Relaxed structures: Pb4SeTe3

In Pb4SeTe3, every Pb atom was replaced by Ge or Cd. Each began in the structure of Pb4SeTe3, and the atoms and the lattice relaxed within its symmetry.

Pb4SeTe3 (Cmmm), relaxed in HSE06 (our DFT code):
{"group": "Cmmm", "cell": {"a": 9.098, "b": 12.866, "c": 4.549}, "sites": [["Pb", "4g", 0.2395, 0, 0], ["Pb", "4j", 0, 0.2443, 0.5], ["Se", "2d", 0, 0, 0.5], ["Te", "2c", 0, 0.5, 0.5], ["Te", "4e", 0.25, 0.25, 0]]}

Pb4SeTe3 (Cmmm), relaxed in r2SCAN50 (VASP):
{"group": "Cmmm", "cell": {"a": 8.999, "b": 12.749, "c": 4.535}, "sites": [["Pb", "4g", 0.2398, 0, 0], ["Pb", "4j", 0, 0.244, 0.5], ["Se", "2d", 0, 0, 0.5], ["Te", "2c", 0, 0.5, 0.5], ["Te", "4e", 0.25, 0.25, 0]]}

Ge4SeTe3 (Cmmm), unstable to distortion according to a learned potential, relaxed in r2SCAN (our DFT code):
{"group": "Cmmm", "cell": {"a": 8.32, "b": 11.768, "c": 4.164}, "sites": [["Ge", "4g", 0.2396, 0, 0], ["Ge", "4j", 0, 0.2447, 0.5], ["Se", "2d", 0, 0, 0.5], ["Te", "2c", 0, 0.5, 0.5], ["Te", "4e", 0.25, 0.25, 0]]}

Ge4SeTe3 (Cmmm), unstable to distortion according to a learned potential, relaxed in LDA (GPAW):
{"group": "Cmmm", "cell": {"a": 8.147, "b": 11.525, "c": 4.079}, "sites": [["Ge", "4g", 0.239, 0, 0], ["Ge", "4j", 0, 0.2443, 0.5], ["Se", "2d", 0, 0, 0.5], ["Te", "2c", 0, 0.5, 0.5], ["Te", "4e", 0.25, 0.25, 0]]}

Ge4SeTe3 (Cmmm), unstable to distortion according to a learned potential, relaxed in HSE06 (our DFT code):
{"group": "Cmmm", "cell": {"a": 8.306, "b": 11.749, "c": 4.156}, "sites": [["Ge", "4g", 0.2394, 0, 0], ["Ge", "4j", 0, 0.2445, 0.5], ["Se", "2d", 0, 0, 0.5], ["Te", "2c", 0, 0.5, 0.5], ["Te", "4e", 0.25, 0.25, 0]]}

Ge4SeTe3 (Cmmm), unstable to distortion according to a learned potential, relaxed in r2SCAN50 (our DFT code):
{"group": "Cmmm", "cell": {"a": 8.292, "b": 11.711, "c": 4.151}, "sites": [["Ge", "4g", 0.2396, 0, 0], ["Ge", "4j", 0, 0.2445, 0.5], ["Se", "2d", 0, 0, 0.5], ["Te", "2c", 0, 0.5, 0.5], ["Te", "4e", 0.25, 0.25, 0]]}

Cd4SeTe3 (Cmmm), unstable to distortion according to a learned potential, relaxed in LDA (GPAW):
{"group": "Cmmm", "cell": {"a": 8.269, "b": 11.68, "c": 4.106}, "sites": [["Cd", "4g", 0.2389, 0, 0], ["Cd", "4j", 0, 0.2446, 0.5], ["Se", "2d", 0, 0, 0.5], ["Te", "2c", 0, 0.5, 0.5], ["Te", "4e", 0.25, 0.25, 0]]}

Cd4SeTe3 (Cmmm), unstable to distortion according to a learned potential, relaxed in HSE06 (our DFT code):
{"group": "Cmmm", "cell": {"a": 8.494, "b": 11.992, "c": 4.207}, "sites": [["Cd", "4g", 0.2389, 0, 0], ["Cd", "4j", 0, 0.2449, 0.5], ["Se", "2d", 0, 0, 0.5], ["Te", "2c", 0, 0.5, 0.5], ["Te", "4e", 0.25, 0.25, 0]]}
